Relaxed structures: Sb2AsNF

One point defect at a time was put into Sb2AsNF: Sb vacancy (next to 3 N); F interstitial. The perfect cell has 30 atoms. Its lattice was held, and the atoms relaxed.

A neutral Sb vacancy (next to 3 N) in Sb2AsNF (C2/m), 30-atom cell, relaxed in PBE (VASP):
29
Lattice="-5.551 -5.5801 -0.0127 -5.551 5.5801 0.0127 0 -4.9892 -10.6035" pbc="T T T"
Sb -3.603 -3.229 -10.274
N -5.47 -2.204 -10.344
N -8.479 -6.79 -10.029
Sb -4.84 -0.297 -9.876
Sb -7.233 -2.908 -9.439
N -2.572 -6.605 -9.303
Sb -6.68 -6.69 -8.896
F -1.41 -3.118 -8.75
F -4.583 -7.577 -7.492
Sb -3.308 -5.959 -7.493
F -4.508 -2.759 -7.438
Sb -5.035 -0.922 -6.722
As -1.465 -1.678 -5.908
As -7.9 -4.011 -5.572
As -7.347 -1.55 -5.546
As -6.65 1.519 -5.278
As -3.474 -1.473 -4.49
As -3.438 -4.037 -4.317
Sb -6.198 -5.499 -4.053
F -9.713 -1.96 -3.489
Sb -3.878 1.622 -3.275
F -5.759 -2.686 -2.8
F -1.352 -2.075 -2.416
Sb -7.276 1.513 -2.213
Sb -7.16 -1.83 -1.586
N -2.722 1.985 -1.569
Sb -3.691 -1.664 -0.56
N -8.457 1.947 -0.541
N -5.699 -1.97 -0.071

A neutral F interstitial in Sb2AsNF (C2/m), 30-atom cell, relaxed in PBE (VASP):
31
Lattice="-5.551 -5.5801 -0.0127 -5.551 5.5801 0.0127 0 -4.9892 -10.6035" pbc="T T T"
N -2.308 -6.864 -10.282
Sb -5.927 -9.095 -10.141
N -5.956 -7.007 -10.046
Sb -4.094 -3.576 -10.019
Sb -7.807 -3.338 -9.918
N -3.584 -1.649 -9.383
F -9.76 -4.706 -8.325
F -5.322 -3.221 -8.003
Sb -4.994 -1.011 -7.955
F -1.421 -2.889 -7.667
F -8.586 -2.463 -7.731
Sb -7.023 -6.481 -7.326
Sb -3.29 -6.11 -7.055
As -3.554 -1.156 -5.575
As -5.27 -6.801 -5.319
As -3.503 -3.628 -5.348
As -6.874 -1.074 -5.282
As -5.106 1.889 -5.207
As -7.435 -3.49 -5
Sb -7.138 1.131 -3.612
Sb -5.339 -4.247 -3.5
Sb -3.416 1.558 -2.802
F -5.395 -2.296 -2.74
F -1.659 -1.861 -2.557
F -9.544 -2.08 -2.535
N -2.411 1.976 -0.859
Sb -6.149 3.956 -0.813
Sb -4.186 -1.649 -0.674
N -4.091 -3.739 -0.475
N -5.838 1.961 -0.451
Sb -7.835 -1.547 -0.295
